Relaxed structures: InGa3Te2Se2

In InGa3Te2Se2, a fraction x of the In atoms was replaced by Al. Every composition used one cell of 16 atoms with 2 of these sites, and the atoms and the lattice relaxed.

InGa3Te2Se2 (P1), relaxed in HSE06+D3 (VASP):
16
Lattice="7.9562 -0.0006 0.0008 3.9787 0.9788 6.8348 -1.9886 -8.6249 0.0363" pbc="T T T"
Ga 0 -1.253 0.155
Ga 3.978 -1.253 0.155
Te 0.001 -5.977 0.752
Te 3.979 -5.978 0.752
Se 1.989 -2.176 1.438
Se 5.967 -2.176 1.439
In 3.979 -6.992 3.331
In 7.958 -6.992 3.331
Ga 1.989 -0.931 3.639
Ga 5.967 -0.931 3.639
Te 1.99 -5.321 4.289
Te 5.969 -5.322 4.29
Se 3.978 -1.782 4.939
Se 7.956 -1.782 4.94
Ga 5.968 -6.445 6.659
Ga 9.946 -6.446 6.66

InGa3Te2Se2 (P1), relaxed in rev-vdW-DF2 (VASP):
16
Lattice="8.0305 -0.003 0.0004 4.0152 0.9824 6.8998 -2.0045 -8.4175 0.001" pbc="T T T"
Ga 0 -1.244 0.157
Ga 4.015 -1.245 0.157
Te 0.004 -5.735 0.73
Te 4.019 -5.737 0.73
Se 2.007 -2.211 1.446
Se 6.022 -2.212 1.446
In 4.019 -6.791 3.328
In 8.034 -6.793 3.328
Ga 2.007 -0.945 3.667
Ga 6.022 -0.947 3.668
Te 2.012 -5.091 4.291
Te 6.027 -5.092 4.291
Se 4.014 -1.805 4.99
Se 8.029 -1.807 4.99
Ga 6.026 -6.218 6.69
Ga 10.041 -6.219 6.691

InGa3Te2Se2 (P1), relaxed in r2SCAN+D3(BJ) (VASP):
16
Lattice="7.9502 -0.0042 0.0017 3.976 0.9752 6.832 -1.9832 -8.4642 0.0155" pbc="T T T"
Ga -0.005 -1.232 0.152
Ga 3.97 -1.234 0.153
Te 0.007 -5.82 0.739
Te 3.982 -5.822 0.739
Se 1.984 -2.171 1.431
Se 5.959 -2.173 1.432
In 3.981 -6.857 3.316
In 7.956 -6.859 3.317
Ga 1.989 -0.941 3.636
Ga 5.964 -0.943 3.637
Te 1.995 -5.168 4.261
Te 5.97 -5.17 4.262
Se 3.975 -1.78 4.942
Se 7.95 -1.783 4.943
Ga 5.971 -6.286 6.634
Ga 9.946 -6.288 6.635

AlInGa6Te4Se4 (P1), relaxed in rev-vdW-DF2 (VASP):
16
Lattice="7.9711 0.0017 -0.0009 3.985 0.9677 6.8419 -1.9945 -8.3679 0.0147" pbc="T T T"
Ga 0.009 -1.276 0.17
Ga 3.979 -1.273 0.166
Te -0.005 -5.64 0.729
Te 3.985 -5.753 0.788
Se 1.995 -2.274 1.443
Se 5.978 -2.16 1.474
In 7.961 -6.808 3.269
Al 3.988 -6.6 3.287
Ga 1.99 -0.993 3.639
Ga 5.983 -0.721 3.613
Te 5.94 -5.125 4.248
Te 2.025 -5.143 4.252
Se 4.027 -1.772 4.922
Se 7.931 -1.783 4.926
Ga 5.934 -6.222 6.672
Ga 10.002 -6.227 6.679

AlInGa6Te4Se4 (P1), relaxed in r2SCAN+D3(BJ) (VASP):
16
Lattice="7.8962 0.0048 -0.0012 3.9477 0.9615 6.7775 -1.9791 -8.4162 0.0309" pbc="T T T"
Ga 0.011 -1.263 0.165
Ga 3.939 -1.26 0.159
Te -0.008 -5.724 0.741
Te 3.942 -5.838 0.799
Se 1.977 -2.237 1.427
Se 5.922 -2.118 1.454
In 7.884 -6.867 3.261
Al 3.945 -6.666 3.277
Ga 1.974 -0.985 3.605
Ga 5.925 -0.719 3.584
Te 2.002 -5.218 4.228
Te 5.879 -5.204 4.225
Se 7.86 -1.754 4.878
Se 3.988 -1.746 4.876
Ga 5.874 -6.289 6.623
Ga 9.906 -6.289 6.628

AlGa3Te2Se2 (P1), relaxed in HSE06+D3 (VASP):
16
Lattice="7.8474 0.0008 0.0005 3.9242 0.9491 6.7288 -1.9626 -8.5094 0.0564" pbc="T T T"
Ga 0 -1.305 0.174
Ga 3.924 -1.304 0.174
Te -0.001 -5.885 0.813
Te 3.923 -5.885 0.813
Se 1.962 -2.194 1.457
Se 5.886 -2.193 1.457
Al 3.923 -6.817 3.245
Al 7.847 -6.816 3.245
Ga 1.962 -0.772 3.551
Ga 5.886 -0.772 3.551
Te 1.961 -5.389 4.208
Te 5.885 -5.388 4.209
Se 3.924 -1.728 4.814
Se 7.848 -1.728 4.815
Ga 5.885 -6.434 6.633
Ga 9.809 -6.433 6.633

AlGa3Te2Se2 (P1), relaxed in rev-vdW-DF2 (VASP):
16
Lattice="7.9166 -0.001 0 3.9582 0.955 6.7885 -1.9781 -8.3124 0.0206" pbc="T T T"
Ga 0.001 -1.312 0.174
Ga 3.959 -1.313 0.174
Te 0.001 -5.663 0.78
Te 3.959 -5.663 0.78
Se 1.979 -2.224 1.473
Se 5.937 -2.225 1.473
Al 3.96 -6.607 3.235
Al 7.918 -6.608 3.235
Ga 1.979 -0.762 3.58
Ga 5.937 -0.762 3.58
Te 1.98 -5.164 4.213
Te 5.939 -5.165 4.213
Se 3.958 -1.752 4.855
Se 7.916 -1.752 4.855
Ga 5.938 -6.233 6.66
Ga 9.896 -6.234 6.66

AlGa3Te2Se2 (P1), relaxed in r2SCAN+D3(BJ) (VASP):
16
Lattice="7.8458 0.0031 -0.0004 3.9229 0.9511 6.7278 -1.9647 -8.3472 0.0325" pbc="T T T"
Ga -0.001 -1.296 0.173
Ga 3.922 -1.294 0.173
Te -0.005 -5.731 0.787
Te 3.917 -5.729 0.787
Se 1.961 -2.187 1.456
Se 5.884 -2.186 1.456
Al 3.92 -6.659 3.22
Al 7.843 -6.658 3.22
Ga 1.964 -0.762 3.549
Ga 5.887 -0.761 3.549
Te 1.958 -5.232 4.185
Te 5.881 -5.23 4.185
Se 3.925 -1.72 4.814
Se 7.848 -1.718 4.814
Ga 5.879 -6.277 6.608
Ga 9.802 -6.275 6.608
